Relaxed structures: ZrTi2N3

A uniaxial stress strained ZrTi2N3 along [010]. Positive strain is tensile. Indices refer to the conventional cell of the ordered crystal (P2/m). On the cubic axes of the simpler crystal in which Ti and Zr aren't told apart, [010] is of the type <110>. The atoms and the rest of the lattice relaxed, so that the only stress is the imposed one.

ZrTi2N3 (P2/m), -2.4% uniaxial strain along [010], relaxed in PBEsol (VASP):
{"group": "P2/m", "cell": {"a": 5.341, "b": 2.997, "c": 7.572, "beta": 90.47}, "sites": [["N", "1c", 0, 0, 0.5], ["N", "1h", 0.5, 0.5, 0.5], ["N", "2m", 0.343, 0, 0.1555], ["N", "2n", 0.1749, 0.5, 0.8388], ["Ti", "1a", 0, 0, 0], ["Ti", "1e", 0.5, 0.5, 0], ["Ti", "2m", 0.3345, 0, 0.6737], ["Zr", "2n", 0.1694, 0.5, 0.3292]]}

ZrTi2N3 (P2/m), -1.2% uniaxial strain along [010], relaxed in PBEsol (VASP):
{"group": "P2/m", "cell": {"a": 5.328, "b": 3.033, "c": 7.543, "beta": 90.28}, "sites": [["N", "1c", 0, 0, 0.5], ["N", "1h", 0.5, 0.5, 0.5], ["N", "2m", 0.3427, 0, 0.1559], ["N", "2n", 0.1751, 0.5, 0.8389], ["Ti", "1a", 0, 0, 0], ["Ti", "1e", 0.5, 0.5, 0], ["Ti", "2m", 0.3345, 0, 0.6738], ["Zr", "2n", 0.1691, 0.5, 0.329]]}

ZrTi2N3 (P2/m), +1.2% uniaxial strain along [010], relaxed in PBEsol (VASP):
{"group": "P2/m", "cell": {"a": 5.302, "b": 3.107, "c": 7.487, "beta": 90.01}, "sites": [["N", "1c", 0, 0, 0.5], ["N", "1h", 0.5, 0.5, 0.5], ["N", "2m", 0.342, 0, 0.8433], ["N", "2n", 0.1755, 0.5, 0.1609], ["Ti", "1a", 0, 0, 0], ["Ti", "1e", 0.5, 0.5, 0], ["Ti", "2m", 0.3346, 0, 0.326], ["Zr", "2n", 0.1686, 0.5, 0.6714]]}

ZrTi2N3 (P2/m), +2.4% uniaxial strain along [010], relaxed in PBEsol (VASP):
{"group": "P2/m", "cell": {"a": 5.289, "b": 3.144, "c": 7.46, "beta": 90.14}, "sites": [["N", "1c", 0, 0, 0.5], ["N", "1h", 0.5, 0.5, 0.5], ["N", "2m", 0.3416, 0, 0.8429], ["N", "2n", 0.1757, 0.5, 0.1608], ["Ti", "1a", 0, 0, 0], ["Ti", "1e", 0.5, 0.5, 0], ["Ti", "2m", 0.3347, 0, 0.326], ["Zr", "2n", 0.1685, 0.5, 0.6716]]}

ZrTi2N3 (P2/m), +2.4% uniaxial strain along [010], other dimensions held, relaxed in PBEsol (VASP):
{"group": "P2/m", "cell": {"a": 5.316, "b": 3.144, "c": 7.514, "beta": 90.13}, "sites": [["N", "1c", 0, 0, 0.5], ["N", "1h", 0.5, 0.5, 0.5], ["N", "2m", 0.3415, 0, 0.1572], ["N", "2n", 0.1755, 0.5, 0.8391], ["Ti", "1a", 0, 0, 0], ["Ti", "1e", 0.5, 0.5, 0], ["Ti", "2m", 0.3346, 0, 0.6745], ["Zr", "2n", 0.1686, 0.5, 0.3288]]}
